Relaxed structures: NbCo2

Biaxial strain was applied to NbCo2 in the (001) plane. Positive strain is tensile. The atoms and the rest of the lattice relaxed, so that the only stress is the imposed one.

NbCo2 (Fd-3m), -3% biaxial strain in the (001) plane, spin-polarized, relaxed in PBE (VASP):
{"group": "I4_1/amd", "origin": 2, "cell": {"a": 4.608, "c": 6.924}, "sites": [["Co", "8c", 0, 0, 0], ["Nb", "4b", 0, 0.25, 0.375]]}

NbCo2 (Fd-3m), -1.5% biaxial strain in the (001) plane, spin-polarized, relaxed in PBE (VASP):
{"group": "I4_1/amd", "origin": 2, "cell": {"a": 4.679, "c": 6.817}, "sites": [["Co", "8c", 0, 0, 0], ["Nb", "4b", 0, 0.25, 0.375]]}

NbCo2 (Fd-3m), +1.5% biaxial strain in the (001) plane, spin-polarized, relaxed in PBE (VASP):
{"group": "I4_1/amd", "origin": 2, "cell": {"a": 4.822, "c": 6.629}, "sites": [["Co", "8c", 0, 0, 0], ["Nb", "4b", 0, 0.25, 0.375]]}

NbCo2 (Fd-3m), +3% biaxial strain in the (001) plane, spin-polarized, relaxed in PBE (VASP):
{"group": "I4_1/amd", "origin": 2, "cell": {"a": 4.893, "c": 6.543}, "sites": [["Co", "8c", 0, 0, 0], ["Nb", "4b", 0, 0.25, 0.375]]}

NbCo2 (Fd-3m), +3% biaxial strain in the (001) plane, other dimensions held, spin-polarized, relaxed in PBE (VASP):
{"group": "I4_1/amd", "origin": 2, "cell": {"a": 4.893, "c": 6.718}, "sites": [["Co", "8c", 0, 0, 0], ["Nb", "4b", 0, 0.25, 0.375]]}
